Trigonal V2Nb2CN from first principles

This crystal was built from Ta2Nb2CN (P3m1; itself made from Ta2N by substitution) by replacing Ta by Ti, then replacing Ti by V.

Method
VASP relaxed the cell in r2SCAN, with PBE PAW potentials (C, N, V_sv, Nb_sv), a 520 eV cutoff, Gaussian smearing of 0.1 eV. That geometry also served for the hybrid HSE06 (VASP) and RPA@r2SCAN (VASP).

Computing times, on virtual CPUs of a shared Intel Xeon server
Method | k-points | One run
r2SCAN (VASP) | 15×15×4 | not given
r2SCAN (GPAW) | 15×15×4 | 4.4 min on 8 CPUs
OFR2 (VASP) | 15×15×4 | not given
HSE06 (VASP) | 12×12×4 | not given
RPA@r2SCAN (VASP) | n/a | not given
One run is the wall time to compute the 6-atom cell from scratch, at fixed geometry with those k-points, plus any analysis of its bands, orbitals and charges, which differs between methods. HSE06 (VASP) takes its exact exchange from every second k-point along each axis. The RPA's time for a cell covers about twenty starts of its program, on the primitive cell and several k-meshes, which count as one run.

The formation energy's elemental references include diamond-cubic C. The RPA's numerical error is about 5 meV per atom in a crystal with a clear gap and 15 in one without, or at times three times that, so it doesn't resolve smaller differences. HSE06 tends to make a metal's bands too wide and its moments too large, so a GGA is often nearer to measurement. The density of states is a broadened average over interpolated bands, and can be 20% or more from the value at the Fermi level itself.

Structure
The crystal is trigonal (P3m1). Its primitive cell in POSCAR format:
V2Nb2CN
1.0
3.015 0 0
-1.5075 2.6111 0
0 0 9.3851
C N Nb V
1 1 2 2
Direct
0 0 0.5214
0 0 0.9781
0.6667 0.3333 0.3813
0.3333 0.6667 0.1155
0.6667 0.3333 0.8689
0.3333 0.6667 0.6349

Properties
Property | Method and value
Formation energy (eV/atom) | r2SCAN gives −0.758, RPA@r2SCAN gives −0.674
Volume per atom (Å³) | r2SCAN gives 12.31
Density of states at E_F (states/eV per atom) | r2SCAN gives 0.47, HSE06 gives 0.35

It has no band gap in r2SCAN, and the states at the Fermi level are mainly V d and Nb d. It has none in HSE06 either.

Stability
At 0 K, the machine-learned potential MACE-MPA-0 finds no imaginary vibration in a supercell of 24 atoms.